Relaxed structures: NbO2

Biaxial strain was applied to NbO2 in the (001) plane. Positive strain is tensile. The atoms and the rest of the lattice relaxed, so that the only stress is the imposed one.

NbO2 (I41/amd), unstable to distortion according to a learned potential, relaxed in r2SCAN (our DFT code):
{"group": "I4_1/amd", "origin": 2, "cell": {"a": 4.014, "c": 8.802}, "sites": [["Nb", "4a", 0, 0.25, 0.875], ["O", "8e", 0, 0.25, 0.1193]]}

NbO2 (I41/amd), unstable to distortion according to a learned potential, relaxed in PBE+D3(BJ)-ATM (our DFT code):
{"group": "I4_1/amd", "origin": 2, "cell": {"a": 4.02, "c": 8.77}, "sites": [["Nb", "4a", 0, 0.25, 0.875], ["O", "8e", 0, 0.25, 0.1205]]}

NbO2 (I41/amd), unstable to distortion according to a learned potential, relaxed in RPBE (SIESTA):
{"group": "I4_1/amd", "origin": 2, "cell": {"a": 4.058, "c": 8.927}, "sites": [["Nb", "4a", 0, 0.25, 0.875], ["O", "8e", 0, 0.25, 0.1181]]}

NbO2 (I41/amd), -0.5% biaxial strain in the (001) plane, relaxed in r2SCAN (our DFT code):
{"group": "I4_1/amd", "origin": 2, "cell": {"a": 3.994, "c": 8.817}, "sites": [["Nb", "4a", 0, 0.25, 0.875], ["O", "8e", 0, 0.25, 0.1194]]}

NbO2 (I41/amd), -0.5% biaxial strain in the (001) plane, relaxed in PBE (Quantum ESPRESSO):
{"group": "I4_1/amd", "origin": 2, "cell": {"a": 4.017, "c": 8.879}, "sites": [["Nb", "4a", 0, 0.25, 0.875], ["O", "8e", 0, 0.25, 0.1189]]}

NbO2 (I41/amd), -0.5% biaxial strain in the (001) plane, relaxed in PBE+D3(BJ)-ATM (our DFT code):
{"group": "I4_1/amd", "origin": 2, "cell": {"a": 4.0, "c": 8.784}, "sites": [["Nb", "4a", 0, 0.25, 0.875], ["O", "8e", 0, 0.25, 0.1206]]}

NbO2 (I41/amd), -0.5% biaxial strain in the (001) plane, relaxed in RPBE (SIESTA):
{"group": "I4_1/amd", "origin": 2, "cell": {"a": 4.038, "c": 8.943}, "sites": [["Nb", "4a", 0, 0.25, 0.875], ["O", "8e", 0, 0.25, 0.1183]]}

NbO2 (I41/amd), -1% biaxial strain in the (001) plane, relaxed in r2SCAN (our DFT code):
{"group": "I4_1/amd", "origin": 2, "cell": {"a": 3.974, "c": 8.832}, "sites": [["Nb", "4a", 0, 0.25, 0.875], ["O", "8e", 0, 0.25, 0.1195]]}

NbO2 (I41/amd), -1% biaxial strain in the (001) plane, relaxed in PBE (Quantum ESPRESSO):
{"group": "I4_1/amd", "origin": 2, "cell": {"a": 3.996, "c": 8.894}, "sites": [["Nb", "4a", 0, 0.25, 0.875], ["O", "8e", 0, 0.25, 0.119]]}

NbO2 (I41/amd), -1% biaxial strain in the (001) plane, relaxed in PBE+D3(BJ)-ATM (our DFT code):
{"group": "I4_1/amd", "origin": 2, "cell": {"a": 3.98, "c": 8.799}, "sites": [["Nb", "4a", 0, 0.25, 0.875], ["O", "8e", 0, 0.25, 0.1207]]}

NbO2 (I41/amd), -1% biaxial strain in the (001) plane, relaxed in RPBE (SIESTA):
{"group": "I4_1/amd", "origin": 2, "cell": {"a": 4.018, "c": 8.959}, "sites": [["Nb", "4a", 0, 0.25, 0.875], ["O", "8e", 0, 0.25, 0.1185]]}

NbO2 (I41/amd), -1.5% biaxial strain in the (001) plane, relaxed in r2SCAN (our DFT code):
{"group": "I4_1/amd", "origin": 2, "cell": {"a": 3.954, "c": 8.848}, "sites": [["Nb", "4a", 0, 0.25, 0.875], ["O", "8e", 0, 0.25, 0.1196]]}

NbO2 (I41/amd), -1.5% biaxial strain in the (001) plane, relaxed in PBE (Quantum ESPRESSO):
{"group": "I4_1/amd", "origin": 2, "cell": {"a": 3.976, "c": 8.91}, "sites": [["Nb", "4a", 0, 0.25, 0.875], ["O", "8e", 0, 0.25, 0.1191]]}

NbO2 (I41/amd), -1.5% biaxial strain in the (001) plane, relaxed in PBE+D3(BJ)-ATM (our DFT code):
{"group": "I4_1/amd", "origin": 2, "cell": {"a": 3.96, "c": 8.814}, "sites": [["Nb", "4a", 0, 0.25, 0.875], ["O", "8e", 0, 0.25, 0.1208]]}

NbO2 (I41/amd), -1.5% biaxial strain in the (001) plane, relaxed in RPBE (SIESTA):
{"group": "I4_1/amd", "origin": 2, "cell": {"a": 3.997, "c": 8.977}, "sites": [["Nb", "4a", 0, 0.25, 0.875], ["O", "8e", 0, 0.25, 0.1186]]}

NbO2 (I41/amd), -1.5% biaxial strain in the (001) plane, other dimensions held, relaxed in r2SCAN (our DFT code):
{"group": "I4_1/amd", "origin": 2, "cell": {"a": 3.954, "c": 8.802}, "sites": [["Nb", "4a", 0, 0.25, 0.875], ["O", "8e", 0, 0.25, 0.1203]]}

NbO2 (I41/amd), -1.5% biaxial strain in the (001) plane, other dimensions held, relaxed in PBE (Quantum ESPRESSO):
{"group": "I4_1/amd", "origin": 2, "cell": {"a": 3.976, "c": 8.863}, "sites": [["Nb", "4a", 0, 0.25, 0.875], ["O", "8e", 0, 0.25, 0.1198]]}

NbO2 (I41/amd), -1.5% biaxial strain in the (001) plane, other dimensions held, relaxed in PBE+D3(BJ)-ATM (our DFT code):
{"group": "I4_1/amd", "origin": 2, "cell": {"a": 3.96, "c": 8.77}, "sites": [["Nb", "4a", 0, 0.25, 0.875], ["O", "8e", 0, 0.25, 0.1215]]}

NbO2 (I41/amd), -1.5% biaxial strain in the (001) plane, other dimensions held, relaxed in RPBE (SIESTA):
{"group": "I4_1/amd", "origin": 2, "cell": {"a": 3.997, "c": 8.927}, "sites": [["Nb", "4a", 0, 0.25, 0.875], ["O", "8e", 0, 0.25, 0.1193]]}
